Fe3Al2B2 (Cmmm)

The starting structure is a calculated one, made by putting other elements into a structure from the Materials Project or the Crystallography Open Database and relaxing it with the learned potential PET-OMat.

Structure relaxed by PBEsol in the program VASP. Also run on that structure: SCAN+rVV10 (VASP). Relaxed separately: the machine-learned potential MACE-MPA-0.

Computing times, on virtual CPUs of a shared AMD EPYC server
Method | k-points | One run
PBEsol (VASP) | 13×12×12 | not given
SCAN+rVV10 (VASP) | 13×12×12 | not given
MACE-MPA-0 | n/a | under 1 s on 1 CPU
PBEsol+DMFT (w2dynamics) | 12×12×12 | 11 min on 8 CPUs
One run is the wall time to compute the 7-atom cell from scratch, at fixed geometry with those k-points, plus any analysis of its bands, orbitals and charges, which differs between methods. DMFT's k-points and times are for primitive cells, which can have fewer atoms, and one run covers its bands and all the iterations of its loop.

SCAN+rVV10 is the meta-GGA SCAN with nonlocal correlation for dispersion forces. The density of states is a broadened average over interpolated bands, and can be 20% or more from the value at the Fermi level itself. Bulk Fe3Al2B2 was computed with parallel spins. At its relaxed geometry under PBEsol, one antiparallel start ends about 35 meV per magnetic atom higher, and no other order was tried.

The crystal is orthorhombic (Cmmm). Its primitive cell in extended XYZ format, in Å:
7
Lattice="0 0 -2.8282 -2.8911 0 0 -1.4455 8.2163 0" pbc="T T T"
B -2.891 4.598 -1.414
B -1.446 3.619 -1.414
Al -2.891 6.878 -1.414
Al -1.446 1.339 -1.414
Fe 0 0 0
Fe -2.891 3.003 0
Fe -1.446 5.213 0

Property | PBEsol | MACE-MPA-0 | SCAN+rVV10
Formation energy (eV/atom) | −0.448 | −0.382 | n/a
Spin moment per atom (μB) | 0.28 | n/a | 0.34
Volume per atom (Å³) | 9.60 | 9.61 | n/a
Bulk modulus (GPa) | n/a | 176 | n/a
Density of states at E_F (states/eV per atom) | 0.63 | n/a | 0.37

It has no band gap in PBEsol, and the states at the Fermi level are mainly Fe d. r2SCAN-L in the program VASP has no result, as it failed a test of convergence. Dynamical mean-field theory (PBEsol+DMFT in w2dynamics; U = 6.6 eV and J = 0.82 eV on Fe d) describes the paramagnet at 600 K. Such results depend on U and J. The paramagnet is a Fermi liquid. It has a mass enhancement of 1.8 and no large unscreened d moment.

At 0 K, MACE-MPA-0 finds no imaginary vibration in a supercell of 28 atoms.